Relaxed structures: InGa2AsSb2

In InGa2AsSb2, one Sb atom in 8 (next to 1 Ga and 3 In) was replaced by Se, Sn or Te. All runs used one cell of 24 atoms, in which the atoms and the lattice relaxed.

InGa2AsSb2 (P3m1), relaxed in r2SCAN (VASP):
{"group": "P3m1", "cell": {"a": 4.331, "c": 10.668}, "sites": [["As", "1b", "1/3", "2/3", 0.0845], ["Ga", "1b", "1/3", "2/3", 0.3152], ["Ga", "1c", "2/3", "1/3", 0.0186], ["In", "1a", 0, 0, 0.6628], ["Sb", "1a", 0, 0, 0.399], ["Sb", "1c", "2/3", "1/3", 0.7699]]}

Se substituting for Sb (next to 1 Ga and 3 In) in InGa2AsSb2 (P3m1), 1 in 8, relaxed in r2SCAN (VASP):
{"group": "P3m1", "cell": {"a": 8.658, "c": 10.622}, "sites": [["As", "1b", "1/3", "2/3", 0.9121], ["As", "3d", 0.3332, 0.1666, 0.9207], ["Ga", "1a", 0, 0, 0.9811], ["Ga", "1b", "1/3", "2/3", 0.6797], ["Ga", "3d", 0.001, 0.5005, 0.9761], ["Ga", "3d", 0.3315, 0.1658, 0.6891], ["In", "1c", "2/3", "1/3", 0.3435], ["In", "3d", 0.1663, 0.3327, 0.3345], ["Sb", "1c", "2/3", "1/3", 0.6082], ["Sb", "3d", 0.1648, 0.3296, 0.6003], ["Sb", "3d", 0.5024, 0.0049, 0.2273], ["Se", "1a", 0, 0, 0.2311]]}

Se substituting for Sb (next to 1 Ga and 3 In) in InGa2AsSb2 (P3m1), 1 in 8, relaxed in PBE (VASP):
{"group": "P3m1", "cell": {"a": 8.763, "c": 10.768}, "sites": [["As", "1b", "1/3", "2/3", 0.9121], ["As", "3d", 0.3335, 0.1667, 0.9202], ["Ga", "1a", 0, 0, 0.9814], ["Ga", "1b", "1/3", "2/3", 0.6795], ["Ga", "3d", 0.0009, 0.5005, 0.9768], ["Ga", "3d", 0.3313, 0.1656, 0.6885], ["In", "1c", "2/3", "1/3", 0.3441], ["In", "3d", 0.1665, 0.333, 0.3345], ["Sb", "1c", "2/3", "1/3", 0.6081], ["Sb", "3d", 0.1649, 0.3298, 0.5998], ["Sb", "3d", 0.5027, 0.0055, 0.2279], ["Se", "1a", 0, 0, 0.232]]}

Sn substituting for Sb (next to 1 Ga and 3 In) in InGa2AsSb2 (P3m1), 1 in 8, relaxed in r2SCAN (VASP):
{"group": "P3m1", "cell": {"a": 8.604, "c": 10.78}, "sites": [["As", "1b", "1/3", "2/3", 0.9162], ["As", "3d", 0.3341, 0.167, 0.9134], ["Ga", "1a", 0, 0, 0.9813], ["Ga", "1b", "1/3", "2/3", 0.6883], ["Ga", "3d", 0.3354, 0.1677, 0.6852], ["Ga", "3d", 0.5005, 0.0011, 0.981], ["In", "1c", "2/3", "1/3", 0.3345], ["In", "3d", 0.1635, 0.3271, 0.3422], ["Sb", "1c", "2/3", "1/3", 0.5963], ["Sb", "3d", 0.0037, 0.5019, 0.2291], ["Sb", "3d", 0.1672, 0.3343, 0.6024], ["Sn", "1a", 0, 0, 0.2235]]}

Sn substituting for Sb (next to 1 Ga and 3 In) in InGa2AsSb2 (P3m1), 1 in 8, relaxed in PBE (VASP):
{"group": "P3m1", "cell": {"a": 8.716, "c": 10.913}, "sites": [["As", "1b", "1/3", "2/3", 0.9165], ["As", "3d", 0.334, 0.167, 0.9134], ["Ga", "1a", 0, 0, 0.9808], ["Ga", "1b", "1/3", "2/3", 0.6883], ["Ga", "3d", 0.3359, 0.1679, 0.6847], ["Ga", "3d", 0.5004, 0.0009, 0.9813], ["In", "1c", "2/3", "1/3", 0.3339], ["In", "3d", 0.1634, 0.3268, 0.3424], ["Sb", "1c", "2/3", "1/3", 0.5956], ["Sb", "3d", 0.0042, 0.5021, 0.2296], ["Sb", "3d", 0.1672, 0.3343, 0.6024], ["Sn", "1a", 0, 0, 0.2235]]}

Te substituting for Sb (next to 1 Ga and 3 In) in InGa2AsSb2 (P3m1), 1 in 8, relaxed in r2SCAN (VASP):
{"group": "P3m1", "cell": {"a": 8.717, "c": 10.656}, "sites": [["As", "1b", "1/3", "2/3", 0.9158], ["As", "3d", 0.3347, 0.1674, 0.9186], ["Ga", "1a", 0, 0, 0.9665], ["Ga", "1b", "1/3", "2/3", 0.6849], ["Ga", "3d", 0.0012, 0.5006, 0.9752], ["Ga", "3d", 0.3338, 0.1669, 0.6877], ["In", "1c", "2/3", "1/3", 0.3414], ["In", "3d", 0.1729, 0.3457, 0.3394], ["Sb", "1c", "2/3", "1/3", 0.6053], ["Sb", "3d", 0.1659, 0.3318, 0.6037], ["Sb", "3d", 0.5024, 0.0048, 0.2273], ["Te", "1a", 0, 0, 0.2302]]}

Te substituting for Sb (next to 1 Ga and 3 In) in InGa2AsSb2 (P3m1), 1 in 8, relaxed in PBE (VASP):
{"group": "P3m1", "cell": {"a": 8.818, "c": 10.815}, "sites": [["As", "1b", "1/3", "2/3", 0.9153], ["As", "3d", 0.3349, 0.1674, 0.9178], ["Ga", "1a", 0, 0, 0.9681], ["Ga", "1b", "1/3", "2/3", 0.6844], ["Ga", "3d", 0.0013, 0.5006, 0.9764], ["Ga", "3d", 0.3334, 0.1667, 0.6869], ["In", "1c", "2/3", "1/3", 0.3422], ["In", "3d", 0.173, 0.346, 0.3393], ["Sb", "1c", "2/3", "1/3", 0.6051], ["Sb", "3d", 0.166, 0.332, 0.6029], ["Sb", "3d", 0.5027, 0.0054, 0.228], ["Te", "1a", 0, 0, 0.231]]}
